Relaxed structures: Cu2CdSiS4

In Cu2CdSiS4, one Cd atom in 4 was replaced by Na or Sb. All runs used one cell of 32 atoms, in which the atoms and the lattice relaxed.

Na substituting for Cd in Cu2CdSiS4 (Pmn21), 1 in 4, spin-polarized, relaxed in r2SCAN:
32
Lattice="0 -6.4211 -6.2492 0 6.4126 -6.2404 7.6793 0.0043 6.2448" pbc="T T T"
Cd 0 -2.285 -9.359
Cu 1.919 1.14 -9.351
S 2.069 -1.045 -8.548
S 0 1.841 -8.341
Si 0 -4.356 -6.237
Cu 1.911 -1.154 -6.244
Cu 5.769 -1.141 -6.225
Si 0 2.013 -6.244
Cd 3.846 2.201 -6.224
S 0 -2.31 -5.729
S 0 4.101 -5.66
S 1.704 -5.387 -5.407
S 1.718 1.015 -5.405
S 5.975 1.03 -5.402
S 3.839 -1.877 -5.215
Na 0 -2.093 -3.079
Si 3.86 -2.019 -3.059
Cu 1.959 1.116 -3.128
Cu 5.76 1.144 -3.106
Si 3.819 4.397 -3.054
S 3.837 -4.115 -2.529
S 3.842 2.302 -2.524
S 5.611 -1.041 -2.303
S 2.239 -0.978 -2.23
S 5.44 5.438 -2.225
S 0 1.792 -2.129
Cu 1.911 -1.137 0.02
Cu 5.769 -1.149 0.001
Cd 3.833 2.205 0.021
S 5.961 1.019 0.84
S 3.84 -1.872 1.03
Cu 5.721 1.12 3.117

Na substituting for Cd in Cu2CdSiS4 (Pmn21), 1 in 4, spin-polarized, relaxed in PBEsol:
32
Lattice="0 -6.3664 -6.2089 0 6.3534 -6.1954 7.6165 0.0065 6.2022" pbc="T T T"
Cd 0 -2.276 -9.304
Cu 1.903 1.116 -9.288
S 2.035 -1.03 -8.48
S 0 1.814 -8.301
Si 0 -4.314 -6.199
Cu 1.902 -1.138 -6.207
Cu 5.719 -1.123 -6.176
Si 0 1.995 -6.2
Cd 3.815 2.185 -6.185
S 0 -2.262 -5.7
S 0 4.09 -5.618
S 1.704 -5.351 -5.359
S 1.72 0.989 -5.358
S 5.912 1.009 -5.352
S 3.807 -1.859 -5.197
Na 0 -2.069 -3.069
Cu 1.941 1.104 -3.111
Cu 5.714 1.122 -3.086
Si 3.83 -2.01 -3.035
Si 3.787 4.35 -3.029
S 3.802 -4.111 -2.509
S 3.814 2.249 -2.503
S 5.582 -1.024 -2.277
S 2.216 -0.955 -2.197
S 5.401 5.405 -2.19
S 0 1.766 -2.136
Cu 1.897 -1.116 0.026
Cu 5.715 -1.132 -0.004
Cd 3.802 2.191 0.017
S 5.896 0.995 0.844
S 3.809 -1.852 1.005
Cu 5.675 1.11 3.092

Sb substituting for Cd in Cu2CdSiS4 (Pmn21), 1 in 4, spin-polarized, relaxed in r2SCAN:
32
Lattice="0.051 -6.3989 -6.2996 -0.0112 6.3452 -6.2444 7.756 -0.0105 6.2475" pbc="T T T"
Cu 2.026 1.119 -9.411
S 2.084 -1.081 -8.608
S 0.119 1.687 -8.257
Si 0.06 -4.38 -6.328
Cu 2.036 -1.123 -6.295
Cu 5.883 -1.195 -6.19
Cd 3.9 2.176 -6.244
Si 0.05 1.994 -6.14
S 0.084 -2.282 -5.916
S 0.021 4.081 -5.648
S 1.76 -5.365 -5.451
S 6.077 1.002 -5.456
S 1.781 0.991 -5.37
S 3.918 -1.888 -5.224
Cu 5.889 1.413 -3.183
Cd 7.698 -2.282 -3.135
Si 3.921 -2.007 -3.06
Cu 1.989 1.007 -3.092
Si 3.759 4.322 -3.051
S 3.957 -4.107 -2.542
S 3.847 2.248 -2.487
S 2.222 -1.096 -2.258
S 5.663 -0.981 -2.338
S 0.026 1.75 -2.151
S 5.353 5.418 -2.129
Cu 5.853 -1.16 -0.027
Cu 1.979 -1.132 -0.003
Cd 3.887 2.176 0.074
S 6.052 0.988 0.861
S 3.901 -1.842 1.048
Sb 7.19 -2.422 2.961
Cu 5.796 1.13 3.131

Sb substituting for Cd in Cu2CdSiS4 (Pmn21), 1 in 4, spin-polarized, relaxed in PBEsol:
32
Lattice="0.0569 -6.3497 -6.2449 -0.0084 6.2993 -6.1931 7.6702 -0.0141 6.1891" pbc="T T T"
Cu 2.017 1.104 -9.336
S 2.054 -1.06 -8.535
S 0.126 1.649 -8.205
Si 0.07 -4.339 -6.266
Cu 2.027 -1.103 -6.256
Cd 3.873 2.168 -6.196
Cu 5.834 -1.179 -6.14
Si 0.059 1.983 -6.089
S 0.101 -2.234 -5.854
S 0.027 4.077 -5.597
S 1.772 -5.34 -5.4
S 6.005 0.982 -5.399
S 1.792 0.973 -5.318
S 3.884 -1.863 -5.201
Cu 5.818 1.364 -3.15
Cd 7.607 -2.262 -3.114
Cu 1.969 0.995 -3.063
Si 3.87 -1.993 -3.034
Si 3.732 4.284 -3.031
S 3.918 -4.096 -2.521
S 3.809 2.202 -2.466
S 2.139 -1.1 -2.251
S 5.607 -0.949 -2.304
S 0.031 1.745 -2.151
S 5.304 5.408 -2.099
Cu 5.8 -1.154 -0.02
Cu 1.955 -1.122 -0.011
Cd 3.852 2.171 0.065
S 5.974 0.966 0.856
S 3.863 -1.82 1.01
Sb 7.097 -2.421 2.926
Cu 5.738 1.123 3.098

Sb substituting for Cd in Cu2CdSiS4 (Pmn21), 1 in 4, spin-polarized, relaxed in HSE06:
32
Lattice="0.0362 -6.4632 -6.3304 0.0053 6.4166 -6.2825 7.7809 0.0048 6.2809" pbc="T T T"
Cu 2.022 1.152 -9.464
S 2.092 -1.087 -8.672
S 0.085 1.768 -8.303
Si 0.047 -4.414 -6.357
Cu 2.045 -1.126 -6.325
Cd 3.916 2.23 -6.275
Cu 5.911 -1.178 -6.206
Si 0.046 2.029 -6.176
S 0.086 -2.327 -5.924
S 0.039 4.101 -5.661
S 1.752 -5.399 -5.501
S 6.103 1.06 -5.503
S 1.785 1.033 -5.431
S 3.939 -1.917 -5.239
Cu 5.872 1.317 -3.184
Cd 7.745 -2.303 -3.143
Si 3.936 -2.031 -3.082
Cu 2.002 1.032 -3.116
Si 3.781 4.373 -3.072
S 3.952 -4.116 -2.537
S 3.871 2.314 -2.489
S 5.688 -1.02 -2.37
S 2.241 -1.106 -2.298
S 5.382 5.464 -2.164
S 0.024 1.792 -2.147
Cu 1.988 -1.141 -0.014
Cu 5.876 -1.149 -0.033
Cd 3.891 2.225 0.073
S 6.075 1.036 0.842
S 3.92 -1.872 1.074
Sb 7.229 -2.411 3.002
Cu 5.812 1.154 3.146
